Tetragonal UPO from first principles

This crystal was built from UAsS (P4/nmm) by replacing As by P, then replacing S by O.

Method
We optimised the atoms and lattice with plane-wave PBEsol in our DFT code, keeping the symmetry. We then ran AM05+U+SOC (VASP; U = 4 eV on U f) on the result.

Computing times, on virtual CPUs of a shared AMD EPYC server
Method | k-points | One run
PBEsol (our DFT code) | 9×9×5 | 36 s on 1 CPU
AM05+U+SOC (VASP) | 9×9×5 | not given
r2SCAN (our DFT code) | 9×9×5 | 69 s on 1 CPU
HSE06 (our DFT code) | 7×7×4 | 88 s on 8 CPUs
One run is the wall time to compute the 6-atom cell from scratch, at fixed geometry with those k-points, plus any analysis of its bands, orbitals and charges, which differs between methods.

The formation energy's elemental references include orthorhombic P. In compounds of U, Np and Pu the orbital moment opposes the spin and is usually the larger, so a spin moment doesn't compare with a measured moment. A false metallic state tends to favour parallel spins. Real UO2, for one, is an antiferromagnet, and NpO2 and PuO2 have no ordered moment. Spin-orbit coupling is strong in a 5f shell, and a method leaves it out unless its name or settings say otherwise. PBEsol: Without a Hubbard U, the 5f levels lie too near the Fermi level, and PBEsol's volumes for magnetic 5f compounds are typically 4 to 5% below the measured ones. AM05+U+SOC: A partly filled 5f shell can settle in one of several states, which need not be the lowest, nor the same in every cell. Bulk UPO was computed with parallel spins. At its relaxed geometry under PBEsol, the lower of two antiparallel starts ends about 65 meV per magnetic atom higher, and no other order was tried.

Structure
The crystal is tetragonal (P4/nmm). Its primitive cell in JSON:
{"lattice_angstrom": [[3.3908, 0.0, 0.0], [0.0, 3.3908, 0.0], [0.0, 0.0, 7.3865]], "species": ["O", "O", "P", "P", "U", "U"], "fractional": [[0.0, 0.5, 0.3793], [0.5, 0.0, 0.6207], [0.5, 0.5, 0.0], [0.0, 0.0, 0.0], [0.0, 0.5, 0.691], [0.5, 0.0, 0.309]]}

Stability
At 0 K, PBEsol finds no imaginary vibration at the zone centre, though the machine-learned potential SevenNet-l3i5 finds it unstable, with imaginary vibration at the zone centre (down to 283i cm⁻¹).

Properties
Property | Method and value
Formation energy (eV/atom) | PBEsol gives −1.867
Spin moment per atom (μB) | PBEsol gives 0.71, AM05+U+SOC gives 0.57
Volume per atom (Å³) | PBEsol gives 14.15
Bulk modulus (GPa) | PBEsol gives 167

r2SCAN in our DFT code disagrees on the volume per atom, giving 15.30 Å³. The hybrid HSE06 in our DFT code disagrees on the spin moment per atom, giving 0.91 μB.